Relaxed structures: LaScO3

In LaScO3, every La atom was replaced by Al, Y, Gd or Bi. Each began in the structure of LaScO3, and the atoms and the lattice relaxed within its symmetry.

LaScO3 (P3m1), unstable to distortion according to a learned potential, relaxed in PBE (VASP):
{"group": "P3m1", "cell": {"a": 3.711, "c": 5.944}, "sites": [["La", "1b", "1/3", "2/3", 0.79], ["O", "1a", 0, 0, 0.6187], ["O", "1b", "1/3", "2/3", 0.3121], ["O", "1c", "2/3", "1/3", 0.9965], ["Sc", "1a", 0, 0, 0.2826]]}

AlScO3 (P3m1), relaxed in PBE (VASP):
{"group": "P3m1", "cell": {"a": 3.142, "c": 6.877}, "sites": [["Al", "1b", "1/3", "2/3", 0.6415], ["O", "1a", 0, 0, 0.7016], ["O", "1b", "1/3", "2/3", 0.3871], ["O", "1c", "2/3", "1/3", 0.07], ["Sc", "1a", 0, 0, 0.1998]]}

AlScO3 (P3m1), relaxed in LDA (CP2K):
{"group": "P3m1", "cell": {"a": 3.095, "c": 6.403}, "sites": [["Al", "1b", "1/3", "2/3", 0.6563], ["O", "1a", 0, 0, 0.7112], ["O", "1b", "1/3", "2/3", 0.3845], ["O", "1c", "2/3", "1/3", 0.0544], ["Sc", "1a", 0, 0, 0.1936]]}

YScO3 (P3m1), unstable to distortion according to a learned potential, relaxed in PBE (VASP):
{"group": "P3m1", "cell": {"a": 3.543, "c": 5.795}, "sites": [["O", "1a", 0, 0, 0.6304], ["O", "1b", "1/3", "2/3", 0.3305], ["O", "1c", "2/3", "1/3", 0.9955], ["Sc", "1a", 0, 0, 0.2706], ["Y", "1b", "1/3", "2/3", 0.7729]]}

GdScO3 (P3m1), spin-polarized, unstable to distortion according to a learned potential, relaxed in PBE (VASP):
{"group": "P3m1", "cell": {"a": 3.585, "c": 5.836}, "sites": [["Gd", "1b", "1/3", "2/3", 0.7779], ["O", "1a", 0, 0, 0.6265], ["O", "1b", "1/3", "2/3", 0.3251], ["O", "1c", "2/3", "1/3", 0.9968], ["Sc", "1a", 0, 0, 0.2736]]}

BiScO3 (P3m1), unstable to distortion according to a learned potential, relaxed in PBE (VASP):
{"group": "P3m1", "cell": {"a": 3.588, "c": 6.186}, "sites": [["Bi", "1b", "1/3", "2/3", 0.7844], ["O", "1a", 0, 0, 0.6129], ["O", "1b", "1/3", "2/3", 0.3184], ["O", "1c", "2/3", "1/3", 0.0121], ["Sc", "1a", 0, 0, 0.2722]]}

YScO3 (P3m1), held on the lattice of LaScO3, relaxed in PBE (VASP):
{"group": "P3m1", "cell": {"a": 3.711, "c": 5.944}, "sites": [["O", "1a", 0, 0, 0.6303], ["O", "1b", "1/3", "2/3", 0.32], ["O", "1c", "2/3", "1/3", 0.9728], ["Sc", "1a", 0, 0, 0.2921], ["Y", "1b", "1/3", "2/3", 0.7849]]}
